Relaxed structures: Ti3Pt

The amount of Ir in Ti3Pt was varied, by putting it in place of one Pt atom in cells of 32 and 16 atoms. In each cell the atoms and the lattice relaxed.

Ti3Pt (Pm-3n), relaxed in GAM (VASP):
{"group": "Pm-3n", "cell": {"a": 5.056}, "sites": [["Pt", "2a", 0, 0, 0], ["Ti", "6c", 0, 0.5, 0.25]]}

Ti3Pt (Pm-3n), relaxed in LDA (GPAW):
{"group": "Pm-3n", "cell": {"a": 4.932}, "sites": [["Pt", "2a", 0, 0, 0], ["Ti", "6c", 0, 0.5, 0.25]]}

Ti3Pt (Pm-3n), relaxed in optB88-vdW (CP2K):
{"group": "Pm-3n", "cell": {"a": 5.031}, "sites": [["Pt", "2a", 0, 0, 0], ["Ti", "6c", 0, 0.5, 0.25]]}

Ir substituting for Pt in Ti3Pt (Pm-3n), 12.5% Ir, relaxed in r2SCAN (our DFT code):
{"group": "Im-3", "cell": {"a": 10.038}, "sites": [["Ir", "2a", 0, 0, 0], ["Pt", "6b", 0, 0, 0.5], ["Pt", "8c", 0.25, 0.25, 0.25], ["Ti", "24g", 0, 0.1255, 0.2478], ["Ti", "24g", 0, 0.3758, 0.2494]]}

Ir substituting for Pt in Ti3Pt (Pm-3n), 12.5% Ir, relaxed in PBEsol (our DFT code):
{"group": "Im-3", "cell": {"a": 9.956}, "sites": [["Ir", "2a", 0, 0, 0], ["Pt", "6b", 0, 0, 0.5], ["Pt", "8c", 0.25, 0.25, 0.25], ["Ti", "24g", 0, 0.1254, 0.248], ["Ti", "24g", 0, 0.3756, 0.2496]]}

Ir substituting for Pt in Ti3Pt (Pm-3n), 12.5% Ir, relaxed in GAM (VASP):
{"group": "Im-3", "cell": {"a": 10.1}, "sites": [["Ir", "2a", 0, 0, 0], ["Pt", "6b", 0, 0, 0.5], ["Pt", "8c", 0.25, 0.25, 0.25], ["Ti", "24g", 0, 0.1251, 0.2475], ["Ti", "24g", 0, 0.3754, 0.2498]]}

Ir substituting for Pt in Ti3Pt (Pm-3n), 12.5% Ir, relaxed in r2SCAN+SOC (our DFT code):
{"group": "Im-3", "cell": {"a": 10.031}, "sites": [["Ir", "2a", 0, 0, 0], ["Pt", "6b", 0, 0, 0.5], ["Pt", "8c", 0.25, 0.25, 0.25], ["Ti", "24g", 0, 0.1255, 0.2479], ["Ti", "24g", 0, 0.3757, 0.2494]]}

Ir substituting for Pt in Ti3Pt (Pm-3n), 12.5% Ir, relaxed in HSE06 (our DFT code):
{"group": "Im-3", "cell": {"a": 10.014}, "sites": [["Ir", "2a", 0, 0, 0], ["Pt", "6b", 0, 0, 0.5], ["Pt", "8c", 0.25, 0.25, 0.25], ["Ti", "24g", 0, 0.1262, 0.2473], ["Ti", "24g", 0, 0.3764, 0.2485]]}

Ir substituting for Pt in Ti3Pt (Pm-3n), 25% Ir, relaxed in r2SCAN (our DFT code):
{"group": "Fm-3", "cell": {"a": 10.031}, "sites": [["Ir", "4a", 0, 0, 0], ["Pt", "4b", 0, 0, 0.5], ["Pt", "8c", 0.25, 0.25, 0.25], ["Ti", "48h", 0, 0.1248, 0.2483]]}

Ir substituting for Pt in Ti3Pt (Pm-3n), 25% Ir, relaxed in PBEsol (our DFT code):
{"group": "Fm-3", "cell": {"a": 9.951}, "sites": [["Ir", "4a", 0, 0, 0], ["Pt", "4b", 0, 0, 0.5], ["Pt", "8c", 0.25, 0.25, 0.25], ["Ti", "48h", 0, 0.1248, 0.2484]]}

Ir substituting for Pt in Ti3Pt (Pm-3n), 25% Ir, relaxed in GAM (VASP):
{"group": "Fm-3", "cell": {"a": 10.091}, "sites": [["Ir", "4a", 0, 0, 0], ["Pt", "4b", 0, 0, 0.5], ["Pt", "8c", 0.25, 0.25, 0.25], ["Ti", "48h", 0, 0.1247, 0.2478]]}

Ir substituting for Pt in Ti3Pt (Pm-3n), 25% Ir, relaxed in LDA (GPAW):
{"group": "Fm-3", "cell": {"a": 9.852}, "sites": [["Ir", "4a", 0, 0, 0], ["Pt", "4b", 0, 0, 0.5], ["Pt", "8c", 0.25, 0.25, 0.25], ["Ti", "48h", 0, 0.1248, 0.2485]]}

Ir substituting for Pt in Ti3Pt (Pm-3n), 25% Ir, relaxed in r2SCAN+SOC (our DFT code):
{"group": "Fm-3", "cell": {"a": 10.024}, "sites": [["Ir", "4a", 0, 0, 0], ["Pt", "4b", 0, 0, 0.5], ["Pt", "8c", 0.25, 0.25, 0.25], ["Ti", "48h", 0, 0.1248, 0.2484]]}

Ir substituting for Pt in Ti3Pt (Pm-3n), 25% Ir, relaxed in HSE06 (our DFT code):
{"group": "Fm-3", "cell": {"a": 10.008}, "sites": [["Ir", "4a", 0, 0, 0], ["Pt", "4b", 0, 0, 0.5], ["Pt", "8c", 0.25, 0.25, 0.25], ["Ti", "48h", 0, 0.1247, 0.2481]]}

Ir substituting for Pt in Ti3Pt (Pm-3n), 25% Ir, relaxed in optB88-vdW (CP2K):
{"group": "Fm-3", "cell": {"a": 10.049}, "sites": [["Ir", "4a", 0, 0, 0], ["Pt", "4b", 0, 0, 0.5], ["Pt", "8c", 0.25, 0.25, 0.25], ["Ti", "48h", 0, 0.1248, 0.2484]]}
